Computed properties of Al2CoGaO6 (R3)

This crystal was derived from Cr2CoGaO6 (R3) by replacing Cr by Al.

PBEsol: plane-wave DFT (Quantum ESPRESSO), gave the structure
G0W0@r2SCAN: many-body GW (VASP), at the PBEsol geometry
MACE-MPA-0: machine-learned potential, relaxed for itself

Computing times, on virtual CPUs of a shared Intel Xeon server
Method | k-points | One run
PBEsol (Quantum ESPRESSO) | 6×6×6 | 2 min on 8 CPUs
r2SCAN (VASP) | 6×6×6 | not given
B3PW91 (VASP) | 3×3×3 | not given
HSE06 (VASP) | 3×3×3 | not given
G0W0@r2SCAN (VASP) | 4×4×4 | not given
evGW@r2SCAN (VASP) | 4×4×4 | not given
MACE-MPA-0 | n/a | under 1 s on 1 CPU
One run is the wall time to compute the 10-atom cell from scratch, at fixed geometry with those k-points, plus any analysis of its bands, orbitals and charges, which differs between methods.

The G0W0@r2SCAN gap is rough, as its basis and k-mesh aren't fully converged. The properties listed below are for a state with no moment on Co.

The crystal is trigonal (R3). Its primitive cell in fractional coordinates:
a, b, c = 5.176, 5.176, 5.176 Å; α, β, γ = 55.51°, 55.51°, 55.51°
O 0.196 0.597 0.924
O 0.597 0.924 0.196
O 0.924 0.196 0.597
O 0.0921 0.7098 0.4085
O 0.7098 0.4085 0.0921
O 0.4085 0.0921 0.7098
Al 0.8011 0.8011 0.8011
Al 0.3099 0.3099 0.3099
Co 0.0003 0.0003 0.0003
Ga 0.5144 0.5144 0.5144

At 0 K, MACE-MPA-0 finds no imaginary vibration in a supercell of 80 atoms.

Band gap (eV): PBEsol gives 1.23, G0W0@r2SCAN gives 3.87
Formation energy (eV/atom): PBEsol gives −2.273
Volume per atom (Å³): PBEsol gives 8.78, MACE-MPA-0 gives 9.13
Bulk modulus (GPa): MACE-MPA-0 gives 180

In PBEsol the gap is nearly direct; the valence edge is mainly Co d; the conduction edge is mainly Co d. In VASP, PBEsol gives a band gap of 1.35 eV. evGW@r2SCAN tends to overestimate gaps. The self-consistent evGW@r2SCAN in the program VASP gives a band gap of 5.57 eV. PBEsol+DMFT in the program w2dynamics has no result, as its moments came out too far above those with which the cell was relaxed.